Relaxed structures: RhCoAl2

One point defect at a time was put into RhCoAl2: Al vacancy; Co vacancy; Rh vacancy. The perfect cell has 32 atoms. Its lattice was held, and the atoms relaxed.

A neutral Al vacancy in RhCoAl2 (P4/mmm), 32-atom cell, spin-polarized, relaxed in PBE (VASP):
{"group": "I4mm", "cell": {"a": 8.316, "c": 11.657}, "sites": [["Al", "2a", 0, 0, 0.1185], ["Al", "2a", 0, 0, 0.388], ["Al", "2a", 0, 0, 0.8775], ["Al", "4b", 0, 0.5, 0.1195], ["Al", "4b", 0, 0.5, 0.3795], ["Al", "8c", 0.246, 0.246, 0.6192], ["Al", "8c", 0.2499, 0.2499, 0.3809], ["Co", "8d", 0, 0.2489, 0.0005], ["Co", "8d", 0, 0.2522, 0.4998], ["Rh", "8d", 0, 0.2483, 0.2494], ["Rh", "8d", 0, 0.25, 0.75]]}

A neutral Co vacancy in RhCoAl2 (P4/mmm), 32-atom cell, spin-polarized, relaxed in PBE (VASP):
{"group": "I4/mmm", "cell": {"a": 8.316, "c": 11.657}, "sites": [["Al", "16n", 0, 0.2444, 0.1158], ["Al", "16n", 0, 0.2496, 0.3812], ["Co", "2b", 0, 0, 0.5], ["Co", "4c", 0, 0.5, 0], ["Co", "8h", 0.2462, 0.2462, 0.5], ["Rh", "4d", 0, 0.5, 0.25], ["Rh", "4e", 0, 0, 0.2506], ["Rh", "8f", 0.25, 0.25, 0.25]]}

A neutral Rh vacancy in RhCoAl2 (P4/mmm), 32-atom cell, spin-polarized, relaxed in PBE (VASP) (doubtful: the result may have an error that comes from the set-up or the analysis):
{"group": "I4/mmm", "cell": {"a": 8.316, "c": 11.657}, "sites": [["Al", "16n", 0, 0.2418, 0.1284], ["Al", "16n", 0, 0.2511, 0.3681], ["Co", "4d", 0, 0.5, 0.25], ["Co", "4e", 0, 0, 0.2542], ["Co", "8f", 0.25, 0.25, 0.25], ["Rh", "2b", 0, 0, 0.5], ["Rh", "4c", 0, 0.5, 0], ["Rh", "8h", 0.2496, 0.2496, 0.5]]}
